SrAs2V2O8 (R-3)

The starting structure is that of BaNi2P2O8 (R-3), with Ni replaced by V, Ba replaced by Sr, and P replaced by As.

VASP relaxed the atoms and the lattice in PBE+U, with PBE PAW potentials (O, V_pv, As, Sr_sv), a 520 eV cutoff, Gaussian smearing of 0.05 eV, U = 3.25 eV on V d and 5×5×5 k-points along the computed cell's own vectors. r2SCAN was run once at that geometry, with no U, from the same starting spins. The spins are collinear and spin–orbit coupling is left out, so no moment has an orbital part. An atom's moment is the part within a sphere round it, so the atoms' moments needn't add up to the cell's. In a test, such moments on V to Ni lay typically 0.2 to 0.4 μB from measured ordered moments. In a test, a search of spin orders like the one below ended with antiparallel spins for three in four known antiferromagnets, and with parallel ones for seven in eight ferromagnets.

Computing times, on virtual CPUs of a shared Intel Xeon server
Method | k-points | Work | Runs | Total CPU time
PBE+U (VASP) | 5×5×5 | 1 cell of 13 atoms, relaxed | 8 | 3.7 h
r2SCAN (VASP) | 5×5×5 | 1 cell of 13 atoms, fixed geometry | 1 | 18 min
A total includes any relaxation, mostly from another method's geometry, and further runs for band edges, spin states, other properties or references, whose cells and meshes can differ.

The PBE+U formation energy is against the pure elements, each relaxed by the same method but with no U on V. It includes the fitted corrections of Wang et al. (2021) that the Materials Project uses: −0.687 eV for each O and −1.700 eV for each V. In a test on known compounds, such values lay typically 0.05 eV per atom from measured enthalpies, and over 0.18 in one case of ten. It doesn't show whether the crystal is stable against other compounds.

Net spin moment of the 13-atom cell: PBE+U gives 0.00 μB, r2SCAN gives 0.00 μB
Formation energy: PBE+U gives −2.213 eV/atom
Volume: PBE+U gives 13.26 Å³ per atom

In PBE+U the state given has antiparallel spins that cancel, and a gap at the computed k-points. Its spins started with sizes of 3 μB on V. The crystal was first relaxed from a start with parallel spins, and two other patterns of signs were then tried at that geometry. The lower lay 200 meV per atom of V below the first state, so it was relaxed in its turn and is the one given. The first had parallel spins, with a net moment of 6.00 μB for this cell. An order that wasn't tried may lie lower. The relaxation kept the symmetry of the atoms and their starting spins. Any distortions of under 0.02 Å were then averaged out.

The crystal is trigonal (R-3). Its 13-atom cell in extended XYZ format, in Å:
13
Lattice="-5.0858 0 0 2.5429 -4.4044 0 2.5429 1.4681 7.6948" pbc="T T T"
O -2.543 -1.468 0.308
O 2.543 -1.468 7.387
O -0.888 -1.54 5.149
O 1.778 0.002 5.149
O 1.653 -2.866 5.149
O 0.888 -1.396 2.546
O -1.778 -2.938 2.546
O -1.653 -0.071 2.546
V 0 0 3.921
V 0 -2.936 3.774
As -2.543 -1.468 1.996
As 2.543 -1.468 5.699
Sr 0 0 0

Spin moments in μB, in the same order of atoms:
PBE+U: 0.00 0.00 0.00 0.00 0.00 0.00 0.00 0.00 2.62 −2.62 0.00 0.00 0.00
r2SCAN: 0.00 0.00 0.00 0.00 0.00 0.00 0.00 0.00 2.48 −2.48 0.00 0.00 0.00